Computed properties of WMoCr2C2 (Pm)

The starting structure is that of W2C (Pnnm), with 1/2 of the W replaced by Cr and 1/4 of the W replaced by Mo in one ordered arrangement.

The geometry is from r2SCAN (our DFT code, 500 eV cutoff) under symmetry constraints. Values from the hybrid HSE06 (our DFT code) and PBEsol (our DFT code) follow a separate relaxation.

Computing times, on virtual CPUs of a shared AMD EPYC server
Method | k-points | One run
r2SCAN (our DFT code) | 9×14×8 | 2.5 min on 1 CPU
PBEsol (our DFT code) | 9×14×8 | 83 s on 1 CPU
rMS-RPBEl (VASP) | 9×14×8 | not given
r2SCAN (our DFT code, second run) | 9×14×8 | 83 s on 1 CPU
HSE03 (our DFT code) | 7×11×7 | 70 s on 4 CPUs
HSE06 (our DFT code) | 7×11×7 | 66 s on 4 CPUs
RPA@r2SCAN (VASP) | n/a | not given
One run is the wall time to compute the 6-atom cell from scratch, at fixed geometry with those k-points, plus any analysis of its bands, orbitals and charges, which differs between methods. The RPA's time for a cell covers about twenty starts of its program, on the primitive cell and several k-meshes, which count as one run.

The properties listed below are for a state with no moment on Cr. The formation energy's elemental references include diamond-cubic C. HSE06 tends to make a metal's bands too wide and its moments too large, so a GGA is often nearer to measurement. The density of states is a broadened average over interpolated bands, and can be 20% or more from the value at the Fermi level itself.

Property | r2SCAN | HSE06 | PBEsol
Formation energy (eV/atom) | −0.014 | 0.305 | −0.139
Volume per atom (Å³) | 11.11 | 10.89 | 10.96
Bulk modulus (GPa) | 308 | 327 | 314
Density of states at E_F (states/eV per atom) | 0.71 | 0.51 | 0.72
Shear modulus (GPa) | 157 | 167 | 163
Debye temperature from elasticity (K) | 585 | 601 | 594

It has no band gap in r2SCAN, and the states at the Fermi level are mainly Cr d. It has none in HSE03 or HSE06 either. The machine-learned potential SevenNet-l3i5 disagrees on the shear modulus, giving 68 GPa.

At 0 K, PBEsol finds no imaginary vibration at the zone centre. The RPA's numerical error is about 5 meV per atom in a crystal with a clear gap and 15 in one without, or at times three times that, so it doesn't resolve smaller differences. Its formation energies count from magnetic elements whose own energies can be 0.1 to 0.2 eV per atom off. In RPA@r2SCAN (VASP), at the r2SCAN geometry, this crystal's formation energy from the elements is −0.100 eV/atom.

The crystal is monoclinic (Pm). Its primitive cell in extended XYZ format, in Å:
6
Lattice="4.545 0 0.1475 0 2.9172 0 0.1638 0 5.0347" pbc="T T T"
C 0.164 0 5.033
C 2.358 1.459 2.595
Cr 3.465 0 1.857
Cr 1.241 0 3.318
Mo 3.518 1.459 4.314
W 1.191 1.459 0.872